Relaxed structures: In3Ga3As4Sb2

In In3Ga3As4Sb2, one As atom in 8 (site 4 of 4) was replaced by Se or Te. All runs used one cell of 24 atoms, in which the atoms and the lattice relaxed.

In3Ga3As4Sb2 (Pm), relaxed in r2SCAN-L (VASP):
{"group": "Pm", "cell": {"a": 7.432, "b": 4.276, "c": 10.531, "beta": 90.11}, "sites": [["As", "1a", 0.3476, 0, 0.3241], ["As", "1b", 0.1718, 0.5, 0.6608], ["As", "1b", 0.4982, 0.5, 0.0162], ["As", "1b", 0.8204, 0.5, 0.3297], ["Ga", "1a", 0.3439, 0, 0.0906], ["Ga", "1a", 0.6641, 0, 0.3999], ["Ga", "1b", 0.8181, 0.5, 0.0948], ["In", "1a", 0.0102, 0, 0.7475], ["In", "1b", 0.1692, 0.5, 0.4081], ["In", "1b", 0.4927, 0.5, 0.7631], ["Sb", "1a", 0.6653, 0, 0.6506], ["Sb", "1a", 0.9985, 0, 0.0148]]}

Se substituting for As (site 4 of 4) in In3Ga3As4Sb2 (Pm), 1 in 8, relaxed in r2SCAN (our DFT code):
24
Lattice="0 8.6308 0 -7.4427 4.3154 0.0101 -0.0144 -4.3154 10.4955" pbc="T T T"
In -3.783 2.158 2.493
In -3.783 6.473 2.51
In -7.375 4.327 2.653
In -7.375 8.619 2.653
As -6.189 2.158 3.531
As -6.179 6.473 3.557
Sb -2.499 0.002 3.661
Sb -2.499 4.314 3.661
In -6.11 2.158 6.172
In -6.189 6.473 6.207
Ga -2.548 0.092 6.29
Ga -2.548 4.224 6.29
Se -1.358 6.473 7.046
As -4.879 -0.005 7.108
As -1.334 2.158 7.057
As -4.879 4.32 7.108
Ga -1.371 2.158 9.533
Ga -1.37 -2.158 9.587
Ga -4.869 0.011 9.571
Ga -4.869 4.304 9.571
As -3.745 2.158 10.339
Sb -7.453 4.32 10.331
As -3.755 6.473 10.314
Sb -7.453 8.626 10.331

Se substituting for As (site 4 of 4) in In3Ga3As4Sb2 (Pm), 1 in 8, relaxed in PBEsol (our DFT code):
24
Lattice="0 8.5951 0 -7.415 4.2975 0.0109 -0.0155 -4.2975 10.4563" pbc="T T T"
In -3.769 2.149 2.486
In -3.769 6.446 2.498
In -7.349 4.312 2.639
In -7.349 8.581 2.639
As -6.17 2.149 3.515
As -6.155 6.446 3.545
Sb -2.489 0 3.645
Sb -2.489 4.298 3.645
In -6.086 2.149 6.148
In -6.169 6.446 6.185
Ga -2.537 0.087 6.266
Ga -2.537 4.211 6.266
As -1.326 2.149 7.032
Se -1.35 6.446 7.011
As -4.864 -0.008 7.085
As -4.864 4.306 7.085
Ga -1.366 -2.149 9.548
Ga -4.853 0.011 9.545
Ga -1.368 2.149 9.503
Ga -4.853 4.287 9.545
As -3.734 2.149 10.302
Sb -7.426 4.303 10.293
As -3.745 6.446 10.28
Sb -7.426 8.589 10.293

Se substituting for As (site 4 of 4) in In3Ga3As4Sb2 (Pm), 1 in 8, relaxed in r2SCAN-L (VASP):
24
Lattice="0 8.654 0 -7.4661 4.327 0.0079 -0.0112 -4.327 10.5229" pbc="T T T"
In -3.781 2.164 2.492
In -3.787 6.491 2.518
In -7.394 4.337 2.657
In -7.394 8.644 2.657
As -6.198 2.164 3.531
As -6.193 6.491 3.564
Sb -2.501 0.002 3.674
Sb -2.501 4.325 3.674
In -6.13 2.164 6.18
In -6.206 6.491 6.222
Ga -2.556 0.094 6.31
Ga -2.556 4.233 6.31
As -4.895 -0.004 7.127
As -1.335 2.164 7.078
As -4.895 4.331 7.127
Se -1.359 6.491 7.06
Ga -1.37 -2.164 9.606
Ga -4.891 0.013 9.599
Ga -1.377 2.164 9.561
Ga -4.891 4.314 9.599
Sb -0.013 0.005 10.347
Sb -0.013 4.322 10.347
As -3.765 6.491 10.332
As -3.758 2.164 10.365

Se substituting for As (site 4 of 4) in In3Ga3As4Sb2 (Pm), 1 in 8, relaxed in HSE06 (our DFT code):
24
Lattice="0 8.6611 0 -7.4392 4.3305 0.0027 -0.004 -4.3305 10.4842" pbc="T T T"
In -3.778 2.165 2.495
In -3.776 6.496 2.515
In -7.373 4.342 2.651
In -7.373 8.65 2.651
As -6.19 2.165 3.522
As -6.178 6.496 3.545
Sb -2.503 0.004 3.652
Sb -2.503 4.327 3.652
In -6.093 2.165 6.167
In -6.178 6.496 6.195
Ga -2.517 0.087 6.295
Ga -2.517 4.244 6.295
As -1.32 2.165 7.04
Se -1.346 6.496 7.025
As -4.87 -0.005 7.077
As -4.87 4.336 7.077
Ga -4.863 0.013 9.542
Ga -1.36 2.165 9.517
Ga -4.863 4.317 9.542
Ga -1.358 -2.165 9.569
Sb -0.006 0.006 10.318
As -3.738 2.165 10.332
Sb -0.006 4.325 10.318
As -3.751 6.496 10.303

Se substituting for As (site 4 of 4) in In3Ga3As4Sb2 (Pm), 1 in 8, relaxed in LDA (CP2K):
24
Lattice="0 8.5329 0 -7.3592 4.2665 0.0118 -0.0167 -4.2665 10.3779" pbc="T T T"
In -3.736 2.133 2.472
In -3.739 6.4 2.482
In -7.297 4.279 2.619
In -7.297 8.52 2.619
As -6.122 2.133 3.488
As -6.11 6.4 3.516
Sb -2.471 -0.001 3.616
Sb -2.471 4.268 3.616
In -6.047 2.133 6.104
In -6.125 6.4 6.139
Ga -2.516 0.081 6.216
Ga -2.516 4.185 6.216
As -4.829 -0.008 7.033
As -1.318 2.133 6.977
As -4.829 4.274 7.033
Se -1.341 6.4 6.958
Ga -1.353 2.133 9.431
Ga -1.351 -2.133 9.479
Ga -4.822 0.01 9.476
Ga -4.822 4.256 9.476
As -3.705 2.133 10.225
Sb -7.372 4.273 10.218
As -3.717 6.4 10.206
Sb -7.372 8.527 10.218

Te substituting for As (site 4 of 4) in In3Ga3As4Sb2 (Pm), 1 in 8, relaxed in r2SCAN (our DFT code):
24
Lattice="0 8.6623 0 -7.4944 4.3312 0.0073 -0.0103 -4.3312 10.5689" pbc="T T T"
In -3.819 2.166 2.48
In -3.824 6.497 2.526
In -7.423 4.336 2.685
In -7.423 8.658 2.685
As -6.216 2.166 3.555
As -6.224 6.497 3.572
Sb -2.525 0.01 3.653
Sb -2.525 4.321 3.653
In -6.035 2.166 6.188
In -6.244 6.497 6.225
Ga -2.612 0.18 6.284
Ga -2.612 4.151 6.284
As -1.334 2.166 7.114
Te -1.346 6.497 7.071
As -4.911 -0.024 7.16
As -4.911 4.355 7.16
Ga -4.898 0.027 9.636
Ga -1.393 2.166 9.598
Ga -4.898 4.304 9.636
Ga -1.364 -2.166 9.799
As -3.763 2.166 10.42
Sb -7.49 4.363 10.431
As -3.795 6.497 10.388
Sb -7.49 8.63 10.431

Te substituting for As (site 4 of 4) in In3Ga3As4Sb2 (Pm), 1 in 8, relaxed in PBEsol (our DFT code):
24
Lattice="0 8.6279 0 -7.465 4.3139 0.008 -0.0114 -4.3139 10.5252" pbc="T T T"
In -3.802 2.157 2.468
In -3.808 6.471 2.516
In -7.395 4.318 2.672
In -7.395 8.624 2.672
As -6.191 2.157 3.539
Sb -2.516 0.01 3.636
Sb -2.516 4.304 3.636
As -6.201 6.471 3.557
In -6.014 2.157 6.165
In -6.221 6.471 6.198
Ga -2.601 0.176 6.258
Ga -2.601 4.138 6.258
Te -1.34 6.471 7.038
As -4.896 -0.027 7.133
As -1.324 2.157 7.084
As -4.896 4.341 7.133
Ga -4.881 0.027 9.604
Ga -1.388 2.157 9.563
Ga -4.881 4.287 9.604
Ga -1.358 -2.157 9.756
As -3.783 6.471 10.344
As -3.751 2.157 10.38
Sb -7.46 4.347 10.388
Sb -7.46 8.595 10.388

Te substituting for As (site 4 of 4) in In3Ga3As4Sb2 (Pm), 1 in 8, relaxed in r2SCAN-L (VASP):
24
Lattice="0 8.6755 0 -7.5135 4.3377 0.0056 -0.0079 -4.3377 10.5926" pbc="T T T"
In -3.816 2.169 2.482
In -3.815 6.507 2.532
In -7.436 4.346 2.684
In -7.436 8.667 2.684
As -6.226 2.169 3.552
As -6.226 6.507 3.577
Sb -2.523 0.012 3.668
Sb -2.523 4.326 3.668
In -6.057 2.169 6.191
In -6.267 6.507 6.236
Ga -2.63 0.181 6.305
Ga -2.63 4.157 6.305
As -1.34 2.169 7.132
Te -1.355 6.507 7.088
As -4.933 -0.024 7.177
As -4.933 4.362 7.177
Ga -1.391 2.169 9.622
Ga -4.91 0.031 9.659
Ga -4.91 4.307 9.659
Ga -1.368 -2.169 9.825
As -3.766 2.169 10.442
Sb -7.506 4.369 10.448
As -3.806 6.507 10.406
Sb -7.506 8.644 10.448

Te substituting for As (site 4 of 4) in In3Ga3As4Sb2 (Pm), 1 in 8, relaxed in HSE06 (our DFT code):
24
Lattice="0 8.6851 0 -7.4786 4.3426 -0.0003 0.0004 -4.3426 10.5924" pbc="T T T"
In -3.81 2.171 2.489
In -3.809 6.514 2.537
In -7.4 4.346 2.681
In -7.4 8.681 2.681
Sb -2.518 0.013 3.65
As -6.206 2.171 3.557
Sb -2.518 4.33 3.65
As -6.213 6.514 3.575
In -6.024 2.171 6.191
In -6.217 6.514 6.231
Ga -2.59 0.177 6.287
Ga -2.59 4.166 6.287
As -1.322 2.171 7.129
Te -1.341 6.514 7.089
As -4.899 -0.019 7.164
As -4.899 4.361 7.164
Ga -4.872 0.025 9.65
Ga -1.377 2.171 9.625
Ga -4.872 4.317 9.65
Ga -1.354 -2.171 9.818
As -3.785 6.514 10.422
As -3.753 2.171 10.452
Sb -7.463 4.371 10.452
Sb -7.463 8.657 10.452

Te substituting for As (site 4 of 4) in In3Ga3As4Sb2 (Pm), 1 in 8, relaxed in LDA (CP2K):
24
Lattice="0 8.5664 0 -7.4084 4.2832 0.0086 -0.0122 -4.2832 10.4477" pbc="T T T"
In -3.771 2.142 2.453
In -3.776 6.425 2.5
In -7.342 4.287 2.652
In -7.342 8.563 2.652
As -6.145 2.142 3.511
As -6.155 6.425 3.529
Sb -2.497 0.01 3.607
Sb -2.497 4.273 3.607
In -5.973 2.142 6.12
Ga -2.581 0.172 6.209
Ga -2.581 4.111 6.209
In -6.175 6.425 6.152
As -1.315 2.142 7.031
Te -1.33 6.425 6.986
As -4.861 -0.027 7.082
As -4.861 4.31 7.082
Ga -4.848 0.026 9.538
Ga -1.371 2.142 9.494
Ga -4.848 4.257 9.538
Ga -1.344 -2.142 9.683
As -3.721 2.142 10.304
Sb -7.405 4.315 10.314
As -3.754 6.425 10.269
Sb -7.405 8.535 10.314
